Relaxed structures: LaCuGe

In LaCuGe, every Cu atom was replaced by Ni, Pt or Au. Each began in the structure of LaCuGe, and the atoms and the lattice relaxed within its symmetry.

LaCuGe (P63/mmc), relaxed in r2SCAN (VASP):
{"group": "P6_3/mmc", "cell": {"a": 4.306, "c": 8.22}, "sites": [["Cu", "2d", "1/3", "2/3", 0.75], ["Ge", "2c", "1/3", "2/3", 0.25], ["La", "2a", 0, 0, 0]]}

LaPtGe (P63/mmc), relaxed in r2SCAN (VASP):
{"group": "P6_3/mmc", "cell": {"a": 4.332, "c": 8.49}, "sites": [["Ge", "2c", "1/3", "2/3", 0.25], ["La", "2a", 0, 0, 0], ["Pt", "2d", "1/3", "2/3", 0.75]]}

LaPtGe (P63/mmc), relaxed in PBEsol (VASP):
{"group": "P6_3/mmc", "cell": {"a": 4.321, "c": 8.242}, "sites": [["Ge", "2c", "1/3", "2/3", 0.25], ["La", "2a", 0, 0, 0], ["Pt", "2d", "1/3", "2/3", 0.75]]}

LaPtGe (P63/mmc), held on the lattice of LaCuGe, relaxed in r2SCAN (VASP):
{"group": "P6_3/mmc", "cell": {"a": 4.306, "c": 8.221}, "sites": [["Ge", "2c", "1/3", "2/3", 0.25], ["La", "2a", 0, 0, 0], ["Pt", "2d", "1/3", "2/3", 0.75]]}

LaPtGe (P63/mmc), held on the lattice of LaCuGe, relaxed in PBEsol (VASP):
{"group": "P6_3/mmc", "cell": {"a": 4.28, "c": 8.024}, "sites": [["Ge", "2c", "1/3", "2/3", 0.25], ["La", "2a", 0, 0, 0], ["Pt", "2d", "1/3", "2/3", 0.75]]}
